Relaxed structures: LaGa2

The amount of Pb in LaGa2 was varied, by putting it in place of one Ga atom in cells of 48, 24 and 6 atoms. In each cell the atoms and the lattice relaxed.

LaGa2 (Fd-3m), relaxed in r2SCAN+D3(BJ) (VASP):
{"group": "Fd-3m", "origin": 2, "cell": {"a": 7.983}, "sites": [["Ga", "16d", 0, 0, 0.5], ["La", "8a", 0.125, 0.125, 0.125]]}

Pb substituting for Ga in LaGa2 (Fd-3m), 3.12% Pb, relaxed in r2SCAN (our DFT code):
{"group": "R-3m", "cell": {"a": 11.407, "c": 28.091}, "sites": [["Ga", "3a", 0, 0, 0], ["Ga", "9d", 0, 0.5, 0.5], ["Ga", "9e", 0, 0.5, 0], ["Ga", "18h", 0.0832, 0.1664, 0.9167], ["Ga", "18h", 0.0856, 0.1712, 0.4122], ["Ga", "36i", 0.0003, 0.2504, 0.7503], ["La", "6c", 0, 0, 0.1876], ["La", "6c", 0, 0, 0.311], ["La", "18h", 0.0014, 0.5007, 0.6872], ["La", "18h", 0.0043, 0.5022, 0.8121], ["Pb", "3b", 0, 0, 0.5]]}

Pb substituting for Ga in LaGa2 (Fd-3m), 3.12% Pb, relaxed in PBEsol (our DFT code):
{"group": "R-3m", "cell": {"a": 11.283, "c": 27.757}, "sites": [["Ga", "3b", 0, 0, 0.5], ["Ga", "9d", 0, 0.5, 0.5], ["Ga", "9e", 0, 0.5, 0], ["Ga", "18h", 0.0832, 0.1665, 0.4168], ["Ga", "18h", 0.0853, 0.1707, 0.9124], ["Ga", "36i", 0.0003, 0.2504, 0.2503], ["La", "6c", 0, 0, 0.189], ["La", "6c", 0, 0, 0.3124], ["La", "18h", 0.0013, 0.5007, 0.1872], ["La", "18h", 0.0045, 0.5023, 0.3121], ["Pb", "3a", 0, 0, 0]]}

Pb substituting for Ga in LaGa2 (Fd-3m), 3.12% Pb, relaxed in HSE06 (our DFT code):
{"group": "R-3m", "cell": {"a": 11.433, "c": 28.16}, "sites": [["Ga", "3b", 0, 0, 0.5], ["Ga", "9d", 0, 0.5, 0.5], ["Ga", "9e", 0, 0.5, 0], ["Ga", "18h", 0.0832, 0.1663, 0.4166], ["Ga", "18h", 0.0851, 0.1701, 0.9123], ["Ga", "36i", 0.0002, 0.2505, 0.2503], ["La", "6c", 0, 0, 0.189], ["La", "6c", 0, 0, 0.3124], ["La", "18h", 0.0016, 0.5008, 0.1872], ["La", "18h", 0.0038, 0.5019, 0.3121], ["Pb", "3a", 0, 0, 0]]}

Pb substituting for Ga in LaGa2 (Fd-3m), 6.25% Pb, relaxed in r2SCAN (our DFT code):
{"group": "R-3m", "cell": {"a": 11.443, "c": 14.161}, "sites": [["Ga", "9d", 0, 0.5, 0.5], ["Ga", "18f", 0, 0.2505, 0], ["Ga", "18h", 0.0853, 0.1705, 0.6759], ["La", "6c", 0, 0, 0.1213], ["La", "18h", 0.0027, 0.5013, 0.8753], ["Pb", "3b", 0, 0, 0.5]]}

Pb substituting for Ga in LaGa2 (Fd-3m), 6.25% Pb, relaxed in PBEsol (our DFT code):
{"group": "R-3m", "cell": {"a": 11.312, "c": 14.007}, "sites": [["Ga", "9d", 0, 0.5, 0.5], ["Ga", "18f", 0, 0.2507, 0], ["Ga", "18h", 0.0849, 0.1698, 0.6755], ["La", "6c", 0, 0, 0.121], ["La", "18h", 0.003, 0.5015, 0.8753], ["Pb", "3b", 0, 0, 0.5]]}

Pb substituting for Ga in LaGa2 (Fd-3m), 6.25% Pb, relaxed in HSE06 (our DFT code):
{"group": "R-3m", "cell": {"a": 11.467, "c": 14.192}, "sites": [["Ga", "9d", 0, 0.5, 0.5], ["Ga", "18f", 0, 0.2505, 0], ["Ga", "18h", 0.0849, 0.1697, 0.6756], ["La", "6c", 0, 0, 0.1217], ["La", "18h", 0.0022, 0.5011, 0.8753], ["Pb", "3b", 0, 0, 0.5]]}

Pb substituting for Ga in LaGa2 (Fd-3m), 25% Pb, relaxed in r2SCAN (our DFT code):
{"group": "R-3m", "cell": {"a": 5.584, "c": 16.658}, "sites": [["Ga", "9e", 0, 0.5, 0], ["La", "6c", 0, 0, 0.1041], ["Pb", "3b", 0, 0, 0.5]]}

Pb substituting for Ga in LaGa2 (Fd-3m), 25% Pb, relaxed in PBEsol (our DFT code):
{"group": "R-3m", "cell": {"a": 5.573, "c": 15.973}, "sites": [["Ga", "9e", 0, 0.5, 0], ["La", "6c", 0, 0, 0.1064], ["Pb", "3b", 0, 0, 0.5]]}

Pb substituting for Ga in LaGa2 (Fd-3m), 25% Pb, relaxed in r2SCAN+D3(BJ) (VASP):
{"group": "R-3m", "cell": {"a": 5.573, "c": 16.281}, "sites": [["Ga", "9e", 0, 0.5, 0], ["La", "6c", 0, 0, 0.1055], ["Pb", "3b", 0, 0, 0.5]]}

Pb substituting for Ga in LaGa2 (Fd-3m), 25% Pb, relaxed in HSE06 (our DFT code):
{"group": "R-3m", "cell": {"a": 5.609, "c": 16.458}, "sites": [["Ga", "9e", 0, 0.5, 0], ["La", "6c", 0, 0, 0.1052], ["Pb", "3b", 0, 0, 0.5]]}
